Computed properties of LiLuTe2 (P-3m1)

The starting structure is a calculated one from the Alexandria database (agm002283998).

Structure relaxed by HSE06 in our DFT code. Relaxed separately: r2SCAN (our DFT code), the machine-learned potential PET-MAD-S 1.6 and r2SCAN+D3(BJ)-ATM (our DFT code).

Computing times, on virtual CPUs of a shared AMD EPYC server
Method | k-points | One run
HSE06 (our DFT code) | 8×8×4 | 46 s on 2 CPUs
HSE06 (VASP) | 4×4×2 | not given
r2SCAN (our DFT code) | 8×8×4 | 23 s on 1 CPU
r2SCAN+D3(BJ)-ATM (our DFT code) | 8×8×4 | 19 s on 1 CPU
TASK (VASP) | 8×8×4 | not given
HSEsol (VASP) | 5×5×3 | not given
PET-MAD-S 1.6 | n/a | under 1 s on 1 CPU
One run is the wall time to compute the 4-atom cell from scratch, at fixed geometry with those k-points, plus any analysis of its bands, orbitals and charges, which differs between methods. Semilocal runs correct the energies, forces and stresses of HSE06 (VASP) for a coarse k-mesh, and a single run's time leaves them out.

Spin-orbit coupling is left out of the properties listed below, though the crystal holds Te.

The crystal is trigonal (P-3m1). Its primitive cell in fractional coordinates:
a, b, c = 4.243, 4.243, 7.076 Å; α, β, γ = 90°, 90°, 120°
Li 0 0 0
Te 0.3333 0.6667 0.2478
Te 0.6667 0.3333 0.7522
Lu 0 0 0.5

Property | HSE06 | r2SCAN | PET-MAD-S 1.6 | r2SCAN+D3(BJ)-ATM
Band gap (eV) | 1.68 | 1.36 | n/a | 1.30
Formation energy (eV/atom) | −1.466 | −1.468 | −1.468 | −1.477
Volume per atom (Å³) | 27.59 | 27.74 | 27.40 | 27.14
Bulk modulus (GPa) | n/a | n/a | 35 | n/a
Harmonic-mean electron mass (m_e) | n/a | 0.483 | n/a | 0.468
Harmonic-mean hole mass (m_e) | n/a | 0.31 | n/a | 0.31
Shear modulus (GPa) | n/a | n/a | 26 | n/a

In HSE06 the gap is indirect; the valence edge is mainly Te p; the conduction edge is mainly Lu d. PBEsol in our DFT code disagrees on the band gap, giving 0.78 eV. Local-orbital PBEsol in the program SIESTA disagrees on the band gap, giving 0.79 eV.

At 0 K, PBEsol in our DFT code finds no imaginary vibration at the zone centre.